Relaxed structures: GeTiO3

The amount of Sb in a sheet of GeTiO3 was varied, by putting it in place of one Ge atom in cells of 30 and 20 atoms. In each cell the atoms and the in-plane lattice relaxed.

Sb substituting for Ge in a sheet of GeTiO3, 16.7% Sb, spin-polarized, relaxed in PBEsol (GPAW):
30
Lattice="0 8.649 0 -7.4903 -4.3245 0 0 0 17.1017" pbc="T T F"
Ge -4.994 -2.883 6.518
Ge -2.497 1.442 6.521
Ge 0 5.766 6.461
O -5.832 -1.431 7.519
O -3.356 -0.047 7.471
O -5.806 1.442 7.46
O -0.779 1.442 7.471
O -3.356 2.929 7.471
O -5.832 4.314 7.519
O -0.842 4.307 7.46
O -3.317 5.766 7.519
O -0.842 7.225 7.46
Ti -5.004 0.027 8.526
Ti -5.006 2.857 8.528
Ti -0.016 2.906 8.528
Ti -2.468 4.32 8.526
Ti -2.468 7.21 8.528
Ti -0.018 8.626 8.526
O -6.637 -0.037 9.623
O -1.651 -0.023 9.603
O -4.188 1.441 9.603
O -6.637 2.92 9.623
O -1.651 2.906 9.603
O -1.707 5.766 9.623
O -6.723 -2.883 9.678
O -4.129 -1.385 9.678
O -4.129 4.268 9.678
Sb -4.994 -2.883 10.639
Ge -2.497 1.442 10.579
Ge 0 5.766 10.581

Sb substituting for Ge in a sheet of GeTiO3, 25% Sb, spin-polarized, relaxed in PBEsol (GPAW) (doubtful):
20
Lattice="0.0002 8.6652 0 -4.9983 -0.0001 0 0 0 17.1017" pbc="T T F"
Ge -2.491 1.444 6.519
Ge -0.035 5.777 6.467
O -3.337 5.777 7.436
O -3.343 -0.001 7.517
O -0.799 1.444 7.501
O -3.344 2.889 7.517
O -0.858 4.294 7.459
O -0.858 7.259 7.459
Ti -4.984 2.926 8.482
Ti -2.519 4.402 8.549
Ti -4.983 8.627 8.483
Ti -2.518 7.152 8.551
O -1.633 2.938 9.65
O -4.138 4.295 9.63
O -1.648 5.777 9.628
O -4.138 7.258 9.631
O -4.251 1.444 9.678
O -1.633 8.615 9.65
Sb -2.498 1.445 10.607
Ge -4.973 5.776 10.603
